Crystal record: MgIn2Po4 (I-42m)

The starting structure is a calculated one, made by putting other elements into a structure from the Materials Project or the Crystallography Open Database, with its cell estimated from like compounds, by learned potentials and a fit to DFT's volumes.

How was it computed?
HSE06: hybrid DFT (our DFT code), gave the structure
r2SCAN: meta-GGA DFT (our DFT code), relaxed for itself
PET-MAD-S 1.6: machine-learned potential, relaxed for itself

Computing times, on virtual CPUs of a shared AMD EPYC server
Method | k-points | One run
HSE06 (our DFT code) | 6×6×6 | 1.8 min on 16 CPUs
HSE06 (VASP) | 3×3×3 | not given
r2SCAN (our DFT code) | 6×6×6 | 73 s on 2 CPUs
r2SCAN+D3(BJ)-ATM (our DFT code) | 6×6×6 | 82 s on 1 CPU
HISS (our DFT code) | 3×3×3 | 1.8 min on 2 CPUs
PET-MAD-S 1.6 | n/a | under 1 s on 1 CPU
One run is the wall time to compute the 7-atom cell from scratch, at fixed geometry with those k-points, plus any analysis of its bands, orbitals and charges, which differs between methods. Semilocal runs correct the energies, forces and stresses of HSE06 (VASP) and HISS (our DFT code) for a coarse k-mesh, and a single run's time leaves them out.

Spin-orbit coupling splits the 6p bands of Po by 2 eV or more, so the gaps, masses and densities of states of a method without it are rough.

What does the calculation predict?
Method | Band gap (eV) | Formation energy (eV/atom) | Volume per atom (Å³) | Bulk modulus (GPa)
HSE06 | 0.53 | −0.458 | 38.46 | n/a
r2SCAN | 0.33 | −0.450 | 38.70 | n/a
PET-MAD-S 1.6 | n/a | −0.415 | 38.39 | 22

In HSE06 the gap is direct; the valence edge is mainly Po p; the conduction edge is mainly In s, Po p and Po s. Local-orbital LDA in the program CP2K disagrees on the band gap, giving 0.00 eV. PBEsol in our DFT code disagrees on the band gap, giving 0.00 eV.

What is known of its stability?
At 0 K, PBEsol in our DFT code finds no imaginary vibration at the zone centre.

Where are the atoms?
The crystal is tetragonal (I-42m). Its primitive cell in POSCAR format:
MgIn2Po4
1.0
-3.2238 -3.2238 6.4759
3.2238 3.2238 6.4759
-3.2238 3.2238 -6.4759
Mg In Po
1 2 4
Direct
0 0 0
0.75 0.25 0.5
0.25 0.75 0.5
0.1649 0.1649 0.5527
0.8351 0.3878 0
0.6122 0.6122 0.4473
0.3878 0.8351 0